Monoclinic YGaSc4N6 from first principles

This crystal was built from YSc2N3 (P-3m1; itself made from ScN by substitution) by making a 1 + 1 superlattice of Y and Ga (11-20) planes ({110} on the underlying cubic axes).

Structure relaxed by PBE in the program Quantum ESPRESSO. Also run on that structure: the hybrid HSE06 (VASP) and mBJ (VASP). Relaxed separately: the machine-learned potential MACE-MPA-0.

Computing times, on virtual CPUs of a shared server
Method | k-points | One run
PBE (Quantum ESPRESSO) | 7×4×3 | 2.9 min on 6 CPUs
mBJ (VASP) | 7×4×3 | not given
HSE06 (VASP) | 4×3×2 | not given
MACE-MPA-0 | n/a | under 1 s on 1 CPU
One run is the wall time to compute the 12-atom cell from scratch, at fixed geometry with those k-points, plus any analysis of its bands, orbitals and charges, which differs between methods.

The crystal is monoclinic (P2/m). Its primitive cell in POSCAR format:
YGaSc4N6
1.0
0 0 -3.2151
0.0532 -5.5773 0
-7.9142 0.0753 0
N Sc Ga Y
6 4 1 1
Direct
0 0 0.5
0.5 0.5 0.5
0 0.6614 0.1819
0.5 0.1488 0.165
0 0.3386 0.8181
0.5 0.8512 0.835
0 0.6705 0.6632
0.5 0.1676 0.6652
0 0.3295 0.3368
0.5 0.8324 0.3348
0 0 0
0.5 0.5 0

Y has 6 N at 2.33 to 2.37 Å; Sc has 6 N at 2.22 to 2.32 Å; Ga has 6 N at 2.22 to 2.40 Å.

At 0 K, MACE-MPA-0 finds it unstable, with imaginary vibration at the zone centre (down to 73i cm⁻¹).

Band gap (eV): PBE gives 0.36, HSE06 gives 1.37, mBJ gives 1.32
Formation energy (eV/atom): PBE gives −1.509, MACE-MPA-0 gives −1.538
Volume per atom (Å³): PBE gives 11.83, MACE-MPA-0 gives 11.83
Bulk modulus (GPa): MACE-MPA-0 gives 174

In PBE the gap is direct in this ordered cell; the valence edge is mainly N p; the conduction edge is mainly Sc d and Y d.